Hexagonal LaCeBr6 from first principles

This crystal was built from LaCeCl6 (P-6; itself made from CeCl3 by substitution) by replacing Cl by Br.

The geometry is from PBE (VASP, 500 eV cutoff) under symmetry constraints. Single-point runs followed with the hybrid HSE06+D3(BJ) (VASP) and PBEsol (GPAW). Values from the machine-learned potential MACE-MPA-0 follow a separate relaxation.

Computing times, on virtual CPUs of a shared server
Method | k-points | One run
PBE (VASP) | 4×4×6 | not given
PBEsol (GPAW) | 4×4×6 | 30 min on 2 CPUs
rSCAN (VASP) | 4×4×6 | not given
HSE06+D3(BJ) (VASP) | 2×2×3 | not given
MACE-MPA-0 | n/a | under 1 s on 1 CPU
One run is the wall time to compute the 8-atom cell from scratch, at fixed geometry with those k-points, plus any analysis of its bands, orbitals and charges, which differs between methods.

The formation energy's elemental references include the Br2 molecule. The spins were started parallel, and another order may lie lower.

data_LaCeBr6
_symmetry_space_group_name_H-M 'P-6'
_symmetry_Int_Tables_number 174
_cell_length_a 8.181
_cell_length_b 8.181
_cell_length_c 4.422
_cell_angle_alpha 90
_cell_angle_beta 90
_cell_angle_gamma 120
loop_
_atom_site_label
_atom_site_fract_x
_atom_site_fract_y
_atom_site_fract_z
Br1 0.3925 0.3016 0
Br2 0.0883 0.3891 0.5
La1 0.3333 0.6667 0
Ce1 0.6667 0.3333 0.5

Band gap (eV): PBE gives 0.09, HSE06+D3(BJ) gives 3.95, PBEsol gives 0.00
Formation energy (eV/atom): PBE gives −2.036, MACE-MPA-0 gives −2.117
Spin moment per atom (μB): PBE gives 0.12, HSE06+D3(BJ) gives 0.12, PBEsol gives 0.12
Volume per atom (Å³): PBE gives 32.04, MACE-MPA-0 gives 31.79
Bulk modulus (GPa): MACE-MPA-0 gives 24

The PBE gap is so narrow that the bands may be crossed or inverted. In GPAW, PBE gives a band gap of 0.00 eV.

At 0 K, MACE-MPA-0 finds no imaginary vibration in a supercell of 16 atoms.